Relaxed structures: Ba2Cu2SSe2

One point defect at a time was put into Ba2Cu2SSe2: Se-on-S antisite; Se vacancy; S-on-Se antisite. The perfect cell has 28 atoms. Its lattice was held, and the atoms relaxed.

Ba2Cu2SSe2 (C2/m), relaxed in HSE06:
{"group": "C2/m", "cell": {"a": 12.391, "b": 4.204, "c": 7.77, "beta": 121.28}, "sites": [["Ba", "4i", 0.053, 0.5, 0.3104], ["Cu", "4i", 0.2117, 0, 0.0754], ["S", "2a", 0, 0, 0], ["Se", "4i", 0.1826, 0, 0.7198]]}

Ba2Cu2SSe2 (C2/m), relaxed in PBEsol:
{"group": "C2/m", "cell": {"a": 12.098, "b": 4.122, "c": 7.677, "beta": 121.29}, "sites": [["Ba", "4i", 0.0523, 0.5, 0.3117], ["Cu", "4i", 0.2121, 0, 0.0724], ["S", "2a", 0, 0, 0], ["Se", "4i", 0.1831, 0, 0.7217]]}

Ba2Cu2SSe2 (C2/m), relaxed in r2SCAN+D4:
{"group": "C2/m", "cell": {"a": 12.249, "b": 4.165, "c": 7.739, "beta": 121.16}, "sites": [["Ba", "4i", 0.0532, 0.5, 0.3126], ["Cu", "4i", 0.2118, 0, 0.0723], ["S", "2a", 0, 0, 0], ["Se", "4i", 0.1838, 0, 0.7219]]}

A neutral Se-on-S antisite in Ba2Cu2SSe2 (C2/m), 28-atom cell, relaxed in HSE06:
{"group": "C2/m", "cell": {"a": 15.54, "b": 8.408, "c": 12.391, "beta": 121.28}, "sites": [["Ba", "4i", 0.1547, 0, 0.5524], ["Ba", "4i", 0.1559, 0.5, 0.5535], ["Ba", "8j", 0.1586, 0.2553, 0.0557], ["Cu", "4i", 0.0375, 0.5, 0.2114], ["Cu", "4i", 0.0394, 0, 0.2215], ["Cu", "8j", 0.0377, 0.2514, 0.7114], ["S", "2b", 0, 0.5, 0], ["S", "4h", 0, 0.251, 0.5], ["Se", "2a", 0, 0, 0], ["Se", "4i", 0.1394, 0, 0.8155], ["Se", "4i", 0.1405, 0.5, 0.818], ["Se", "8j", 0.1407, 0.2518, 0.3188]]}

A neutral Se-on-S antisite in Ba2Cu2SSe2 (C2/m), 28-atom cell, relaxed in PBEsol:
{"group": "C2/m", "cell": {"a": 15.354, "b": 8.243, "c": 12.098, "beta": 121.29}, "sites": [["Ba", "4i", 0.1556, 0, 0.5522], ["Ba", "4i", 0.1567, 0.5, 0.5531], ["Ba", "8j", 0.1592, 0.2553, 0.0544], ["Cu", "4i", 0.0359, 0.5, 0.2118], ["Cu", "4i", 0.038, 0, 0.2231], ["Cu", "8j", 0.0361, 0.2513, 0.7117], ["S", "2b", 0, 0.5, 0], ["S", "4h", 0, 0.2509, 0.5], ["Se", "2a", 0, 0, 0], ["Se", "4i", 0.1386, 0, 0.8157], ["Se", "4i", 0.1395, 0.5, 0.8172], ["Se", "8j", 0.1397, 0.2519, 0.3182]]}

A neutral Se-on-S antisite in Ba2Cu2SSe2 (C2/m), 28-atom cell, relaxed in r2SCAN:
{"group": "C2/m", "cell": {"a": 15.554, "b": 8.367, "c": 12.307, "beta": 121.2}, "sites": [["Ba", "4i", 0.1555, 0, 0.5525], ["Ba", "4i", 0.1564, 0.5, 0.5535], ["Ba", "8j", 0.159, 0.2551, 0.0551], ["Cu", "4i", 0.0356, 0.5, 0.2112], ["Cu", "4i", 0.0371, 0, 0.222], ["Cu", "8j", 0.0355, 0.2512, 0.711], ["S", "2b", 0, 0.5, 0], ["S", "4h", 0, 0.2508, 0.5], ["Se", "2a", 0, 0, 0], ["Se", "4i", 0.1383, 0, 0.8146], ["Se", "4i", 0.1388, 0.5, 0.8163], ["Se", "8j", 0.1392, 0.2517, 0.3173]]}

A neutral Se-on-S antisite in Ba2Cu2SSe2 (C2/m), 28-atom cell, relaxed in r2SCAN+D4:
{"group": "C2/m", "cell": {"a": 15.479, "b": 8.331, "c": 12.249, "beta": 121.16}, "sites": [["Ba", "4i", 0.156, 0, 0.5528], ["Ba", "4i", 0.157, 0.5, 0.5539], ["Ba", "8j", 0.1595, 0.2551, 0.0555], ["Cu", "4i", 0.036, 0.5, 0.2115], ["Cu", "4i", 0.0377, 0, 0.2224], ["Cu", "8j", 0.0359, 0.2512, 0.7114], ["S", "2b", 0, 0.5, 0], ["S", "4h", 0, 0.2509, 0.5], ["Se", "2a", 0, 0, 0], ["Se", "4i", 0.1385, 0, 0.8147], ["Se", "4i", 0.1393, 0.5, 0.8165], ["Se", "8j", 0.1397, 0.2517, 0.3175]]}

A neutral Se vacancy in Ba2Cu2SSe2 (C2/m), 28-atom cell, relaxed in HSE06:
27
Lattice="0 -8.4085 0 4.0571 -4.2042 -6.6266 8.3336 4.2042 6.6681" pbc="T T T"
S 4.04 -4.204 -6.571
Ba 3.474 -10.461 -4.571
Ba 3.474 -6.356 -4.571
Ba 6.78 -8.408 -2.061
Ba 6.893 -4.204 -1.995
Se 3.392 -8.408 -1.806
Se 9.593 -6.32 -1.807
Se 9.593 -2.088 -1.807
Cu 3.851 -6.211 -0.499
Cu 10.121 -4.204 -0.478
Cu 3.851 -2.198 -0.499
Cu 10.064 -8.408 -0.426
S 6.189 -6.324 0.012
S 0.043 -4.204 -0.012
S 6.189 -2.084 0.012
Cu 2.453 -4.204 0.163
Cu 8.503 -6.327 0.559
Cu 8.503 -2.082 0.559
Cu 2.307 0 0.562
Se 2.763 -6.315 1.897
Se 8.991 -4.204 1.878
Se 2.763 -2.094 1.897
Ba 5.485 -4.204 2.006
Se 9.057 0 1.985
Ba 5.57 0 2.076
Ba 8.9 -2.147 4.623
Ba 8.9 2.147 4.623

A neutral Se vacancy in Ba2Cu2SSe2 (C2/m), 28-atom cell, relaxed in PBEsol:
27
Lattice="0 -8.2432 0 3.9853 -4.1216 -6.5614 8.1123 4.1216 6.5573" pbc="T T T"
S 3.968 -4.122 -6.511
Ba 3.386 -10.258 -4.52
Ba 3.386 -6.229 -4.52
Ba 6.651 -8.243 -2.068
Ba 6.719 -4.122 -2.016
Se 3.321 -8.243 -1.786
Se 9.372 -6.194 -1.806
Se 9.372 -2.049 -1.806
Cu 3.74 -6.14 -0.475
Cu 9.87 -4.122 -0.485
Cu 3.74 -2.104 -0.475
Cu 9.805 -8.243 -0.428
S 6.036 -6.2 -0.016
S 0.052 -4.122 -0.004
S 6.036 -2.043 -0.016
Cu 2.42 -4.122 0.148
Cu 8.313 -6.204 0.493
Cu 8.313 -2.039 0.493
Cu 2.264 0 0.533
Se 2.692 -6.178 1.835
Se 8.767 -4.122 1.808
Se 2.692 -2.066 1.835
Se 8.822 0 1.908
Ba 5.36 -4.122 1.976
Ba 5.427 0 2.048
Ba 8.704 -2.098 4.533
Ba 8.704 2.098 4.533

A neutral Se vacancy in Ba2Cu2SSe2 (C2/m), 28-atom cell, relaxed in r2SCAN:
27
Lattice="0 -8.3666 0 4.0405 -4.1833 -6.6449 8.2663 4.1833 6.6661" pbc="T T T"
S 4.017 -4.183 -6.589
Ba 3.449 -10.408 -4.576
Ba 3.449 -6.325 -4.576
Ba 6.749 -8.367 -2.078
Ba 6.827 -4.183 -2.017
Se 3.376 -8.367 -1.789
Se 9.537 -6.288 -1.8
Se 9.537 -2.078 -1.8
Cu 3.808 -6.194 -0.484
Cu 10.055 -4.183 -0.472
Cu 3.808 -2.173 -0.484
Cu 9.97 -8.367 -0.397
S 6.143 -6.295 0.006
S 0.056 -4.183 -0.009
S 6.143 -2.072 0.006
Cu 2.479 -4.183 0.069
Cu 8.455 -6.3 0.514
Cu 8.455 -2.067 0.514
Cu 2.288 0 0.555
Se 8.92 -4.183 1.841
Se 2.741 -6.287 1.875
Se 2.741 -2.079 1.875
Ba 5.449 -4.183 2.015
Se 8.977 0 1.959
Ba 5.525 0 2.092
Ba 8.851 -2.135 4.614
Ba 8.851 2.135 4.614

A neutral Se vacancy in Ba2Cu2SSe2 (C2/m), 28-atom cell, relaxed in r2SCAN+D4:
27
Lattice="0 -8.3308 0 4.0187 -4.1654 -6.6142 8.2307 4.1654 6.6408" pbc="T T T"
S 3.995 -4.165 -6.555
Ba 3.429 -10.367 -4.536
Ba 3.429 -6.294 -4.536
Ba 6.72 -8.331 -2.073
Ba 6.781 -4.165 -2.02
Se 3.363 -8.331 -1.783
Se 9.491 -6.26 -1.796
Se 9.491 -2.071 -1.796
Cu 3.795 -6.156 -0.499
Cu 10.002 -4.165 -0.468
Cu 3.795 -2.175 -0.499
Cu 9.924 -8.331 -0.401
S 6.115 -6.267 0.006
S 0.051 -4.165 0.002
S 6.115 -2.064 0.006
Cu 2.462 -4.165 0.08
Cu 8.417 -6.271 0.521
Cu 8.417 -2.06 0.521
Cu 2.28 0 0.554
Se 8.877 -4.165 1.848
Se 2.73 -6.254 1.864
Se 2.73 -2.077 1.864
Ba 5.434 -4.165 2.02
Se 8.933 0 1.959
Ba 5.5 0 2.09
Ba 8.812 -2.123 4.598
Ba 8.812 2.123 4.598

A neutral S-on-Se antisite in Ba2Cu2SSe2 (C2/m), 28-atom cell, relaxed in HSE06:
28
Lattice="0 -8.4085 0 4.0571 -4.2042 -6.6266 8.3336 4.2042 6.6681" pbc="T T T"
S 4.053 -8.408 -6.587
S 4.053 -4.204 -6.607
Ba 3.455 -10.522 -4.529
Ba 3.455 -6.295 -4.529
Ba 6.753 -4.204 -2.055
Ba 6.813 -8.408 -2.043
Se 3.407 -8.408 -1.831
Se 9.593 -6.303 -1.823
S 3.383 -4.204 -1.813
Se 9.593 -2.105 -1.823
Cu 3.891 -6.203 -0.57
Cu 3.891 -2.206 -0.57
Cu 10.073 -8.408 -0.458
Cu 10.074 -4.204 -0.463
S 6.19 -6.301 0.013
S 6.19 -2.107 0.013
Cu 2.344 -4.204 0.433
Cu 8.51 -6.294 0.533
Cu 8.51 -2.115 0.533
Cu 2.324 0 0.508
Se 2.799 -6.298 1.853
Se 8.995 -4.204 1.911
Se 2.799 -2.11 1.853
Se 8.986 0 1.904
Ba 5.612 -4.204 2.089
Ba 5.568 0 2.067
Ba 8.939 -2.091 4.639
Ba 8.939 2.091 4.639

A neutral S-on-Se antisite in Ba2Cu2SSe2 (C2/m), 28-atom cell, relaxed in PBEsol:
28
Lattice="0 -8.2432 0 3.9853 -4.1216 -6.5614 8.1123 4.1216 6.5573" pbc="T T T"
S 3.978 -8.243 -6.51
S 3.98 -4.122 -6.543
Ba 3.374 -10.32 -4.471
Ba 3.374 -6.166 -4.471
Ba 6.675 -8.243 -2.054
Ba 6.608 -4.122 -2.064
Se 3.333 -8.243 -1.806
Se 9.37 -6.178 -1.825
S 3.304 -4.122 -1.787
Se 9.37 -2.066 -1.825
Cu 3.786 -6.083 -0.563
Cu 3.786 -2.16 -0.563
Cu 9.816 -8.243 -0.468
Cu 9.819 -4.122 -0.472
S 6.046 -6.179 -0.01
S 6.046 -2.064 -0.01
Cu 2.303 -4.122 0.39
Cu 8.327 -6.169 0.474
Cu 8.327 -2.074 0.474
Cu 2.282 0 0.473
Se 2.731 -6.173 1.799
Se 8.78 -4.122 1.844
Se 2.731 -2.07 1.799
Se 8.765 0 1.832
Ba 5.458 -4.122 2.05
Ba 5.419 0 2.034
Ba 8.727 -2.045 4.548
Ba 8.727 2.045 4.548

A neutral S-on-Se antisite in Ba2Cu2SSe2 (C2/m), 28-atom cell, relaxed in r2SCAN:
28
Lattice="0 -8.3666 0 4.0405 -4.1833 -6.6449 8.2663 4.1833 6.6661" pbc="T T T"
S 4.037 -8.367 -6.603
S 4.03 -4.183 -6.626
Ba 3.433 -10.47 -4.532
Ba 3.433 -6.264 -4.532
Ba 6.775 -8.367 -2.065
Ba 6.715 -4.183 -2.079
Se 3.391 -8.367 -1.809
Se 9.536 -6.271 -1.823
S 3.367 -4.183 -1.803
Se 9.536 -2.096 -1.823
Cu 3.859 -6.156 -0.558
Cu 3.859 -2.21 -0.558
Cu 9.993 -4.183 -0.451
Cu 9.984 -8.367 -0.444
S 6.151 -6.268 0.003
S 6.151 -2.098 0.003
Cu 2.345 -4.183 0.393
Cu 8.469 -6.26 0.49
Cu 8.469 -2.106 0.49
Cu 2.305 0 0.492
Se 2.773 -6.267 1.828
Se 2.773 -2.1 1.828
Se 8.928 -4.183 1.881
Se 8.914 0 1.873
Ba 5.563 -4.183 2.091
Ba 5.521 0 2.068
Ba 8.879 -2.08 4.627
Ba 8.879 2.08 4.627

A neutral S-on-Se antisite in Ba2Cu2SSe2 (C2/m), 28-atom cell, relaxed in r2SCAN+D4:
28
Lattice="0 -8.3308 0 4.0187 -4.1654 -6.6142 8.2307 4.1654 6.6408" pbc="T T T"
S 4.015 -8.331 -6.571
S 4.009 -4.165 -6.596
Ba 3.415 -10.427 -4.503
Ba 3.415 -6.235 -4.503
Ba 6.742 -8.331 -2.061
Ba 6.681 -4.165 -2.074
Se 3.375 -8.331 -1.806
Se 9.491 -6.243 -1.817
S 3.351 -4.165 -1.802
Se 9.491 -2.087 -1.817
Cu 3.84 -6.134 -0.559
Cu 3.84 -2.197 -0.559
Cu 9.946 -4.165 -0.45
Cu 9.938 -8.331 -0.444
S 6.122 -6.242 0.006
S 6.122 -2.089 0.006
Cu 2.333 -4.165 0.399
Cu 8.43 -6.234 0.499
Cu 8.43 -2.097 0.499
Cu 2.297 0 0.494
Se 2.76 -6.239 1.826
Se 2.76 -2.091 1.826
Se 8.887 -4.165 1.883
Se 8.872 0 1.874
Ba 5.539 -4.165 2.092
Ba 5.498 0 2.07
Ba 8.839 -2.07 4.604
Ba 8.839 2.07 4.604
